Relaxed structures: Co2PdNiGe4

Biaxial strain was applied to Co2PdNiGe4 in the (001) plane. Positive strain is tensile. Indices refer to the conventional cell of the ordered crystal (Pm). The atoms and the rest of the lattice relaxed, so that the only stress is the imposed one.

Co2PdNiGe4 (Pm), relaxed in PBEsol (VASP):
{"group": "Pm", "cell": {"a": 5.398, "b": 3.359, "c": 5.988, "beta": 90.5}, "sites": [["Co", "1a", 0.0083, 0, 0.8035], ["Co", "1b", 0.9975, 0.5, 0.1913], ["Ge", "1a", 0.1682, 0, 0.4273], ["Ge", "1a", 0.7112, 0, 0.0691], ["Ge", "1b", 0.2969, 0.5, 0.9129], ["Ge", "1b", 0.8195, 0.5, 0.5902], ["Ni", "1a", 0.5035, 0, 0.6977], ["Pd", "1b", 0.4948, 0.5, 0.308]]}

Co2PdNiGe4 (Pm), relaxed in PBE (our DFT code):
{"group": "Pm", "cell": {"a": 5.413, "b": 3.458, "c": 6.068, "beta": 90.46}, "sites": [["Co", "1a", 0.0074, 0, 0.8011], ["Co", "1b", 0.9978, 0.5, 0.1929], ["Ge", "1a", 0.1686, 0, 0.4251], ["Ge", "1a", 0.7135, 0, 0.0721], ["Ge", "1b", 0.2949, 0.5, 0.9109], ["Ge", "1b", 0.8194, 0.5, 0.5914], ["Ni", "1a", 0.5031, 0, 0.7009], ["Pd", "1b", 0.4953, 0.5, 0.3057]]}

Co2PdNiGe4 (Pm), -0.75% biaxial strain in the (001) plane, relaxed in PBEsol (VASP):
{"group": "Pm", "cell": {"a": 5.357, "b": 3.335, "c": 6.038, "beta": 90.55}, "sites": [["Co", "1a", 0.0081, 0, 0.8026], ["Co", "1b", 0.998, 0.5, 0.1918], ["Ge", "1a", 0.1682, 0, 0.4286], ["Ge", "1a", 0.7112, 0, 0.0674], ["Ge", "1b", 0.2975, 0.5, 0.9146], ["Ge", "1b", 0.8185, 0.5, 0.5895], ["Ni", "1a", 0.5032, 0, 0.6982], ["Pd", "1b", 0.4953, 0.5, 0.3072]]}

Co2PdNiGe4 (Pm), -0.75% biaxial strain in the (001) plane, relaxed in PBE (our DFT code):
{"group": "Pm", "cell": {"a": 5.373, "b": 3.432, "c": 6.118, "beta": 90.52}, "sites": [["Co", "1a", 0.0073, 0, 0.8002], ["Co", "1b", 0.9982, 0.5, 0.1934], ["Ge", "1a", 0.1687, 0, 0.4266], ["Ge", "1a", 0.7133, 0, 0.0702], ["Ge", "1b", 0.2955, 0.5, 0.9127], ["Ge", "1b", 0.8182, 0.5, 0.5907], ["Ni", "1a", 0.5029, 0, 0.7014], ["Pd", "1b", 0.4958, 0.5, 0.3048]]}

Co2PdNiGe4 (Pm), +0.75% biaxial strain in the (001) plane, relaxed in PBEsol (VASP):
{"group": "Pm", "cell": {"a": 5.438, "b": 3.385, "c": 5.938, "beta": 90.45}, "sites": [["Co", "1a", 0.0085, 0, 0.8043], ["Co", "1b", 0.997, 0.5, 0.1909], ["Ge", "1a", 0.1683, 0, 0.4258], ["Ge", "1a", 0.7114, 0, 0.0709], ["Ge", "1b", 0.2961, 0.5, 0.9111], ["Ge", "1b", 0.8206, 0.5, 0.5908], ["Ni", "1a", 0.5038, 0, 0.6974], ["Pd", "1b", 0.4943, 0.5, 0.3087]]}

Co2PdNiGe4 (Pm), +0.75% biaxial strain in the (001) plane, relaxed in PBE (our DFT code):
{"group": "Pm", "cell": {"a": 5.454, "b": 3.484, "c": 6.018, "beta": 90.41}, "sites": [["Co", "1a", 0.0076, 0, 0.8019], ["Co", "1b", 0.9974, 0.5, 0.1924], ["Ge", "1a", 0.1685, 0, 0.4237], ["Ge", "1a", 0.7138, 0, 0.074], ["Ge", "1b", 0.2941, 0.5, 0.9089], ["Ge", "1b", 0.8204, 0.5, 0.5922], ["Ni", "1a", 0.5033, 0, 0.7006], ["Pd", "1b", 0.4949, 0.5, 0.3064]]}

Co2PdNiGe4 (Pm), +1.5% biaxial strain in the (001) plane, relaxed in PBEsol (VASP) (doubtful):
{"group": "Pm", "cell": {"a": 5.478, "b": 3.41, "c": 5.889, "beta": 90.41}, "sites": [["Co", "1a", 0.0087, 0, 0.8051], ["Co", "1b", 0.9966, 0.5, 0.1905], ["Ge", "1a", 0.1684, 0, 0.4243], ["Ge", "1a", 0.7117, 0, 0.0728], ["Ge", "1b", 0.2953, 0.5, 0.9092], ["Ge", "1b", 0.8215, 0.5, 0.5916], ["Ni", "1a", 0.5039, 0, 0.6971], ["Pd", "1b", 0.4939, 0.5, 0.3094]]}

Co2PdNiGe4 (Pm), +1.5% biaxial strain in the (001) plane, relaxed in PBE (our DFT code):
{"group": "Pm", "cell": {"a": 5.495, "b": 3.51, "c": 5.969, "beta": 90.36}, "sites": [["Co", "1a", 0.0077, 0, 0.8026], ["Co", "1b", 0.997, 0.5, 0.192], ["Ge", "1a", 0.1684, 0, 0.4221], ["Ge", "1a", 0.7142, 0, 0.076], ["Ge", "1b", 0.2933, 0.5, 0.9069], ["Ge", "1b", 0.8215, 0.5, 0.593], ["Ni", "1a", 0.5033, 0, 0.7003], ["Pd", "1b", 0.4945, 0.5, 0.3071]]}

Co2PdNiGe4 (Pm), +1.5% biaxial strain in the (001) plane, other dimensions held, relaxed in PBEsol (VASP):
{"group": "Pm", "cell": {"a": 5.478, "b": 3.41, "c": 5.988, "beta": 90.51}, "sites": [["Co", "1a", 0.0073, 0, 0.8032], ["Co", "1b", 0.998, 0.5, 0.1915], ["Ge", "1a", 0.1695, 0, 0.4258], ["Ge", "1a", 0.7132, 0, 0.0715], ["Ge", "1b", 0.2944, 0.5, 0.9111], ["Ge", "1b", 0.8198, 0.5, 0.5905], ["Ni", "1a", 0.5027, 0, 0.6987], ["Pd", "1b", 0.4952, 0.5, 0.3077]]}

Co2PdNiGe4 (Pm), +1.5% biaxial strain in the (001) plane, other dimensions held, relaxed in PBE (our DFT code):
{"group": "Pm", "cell": {"a": 5.495, "b": 3.51, "c": 6.068, "beta": 90.47}, "sites": [["Co", "1a", 0.0064, 0, 0.8007], ["Co", "1b", 0.9984, 0.5, 0.1931], ["Ge", "1a", 0.1697, 0, 0.4238], ["Ge", "1a", 0.7159, 0, 0.0745], ["Ge", "1b", 0.2923, 0.5, 0.909], ["Ge", "1b", 0.8195, 0.5, 0.5918], ["Ni", "1a", 0.5021, 0, 0.7021], ["Pd", "1b", 0.4958, 0.5, 0.3052]]}
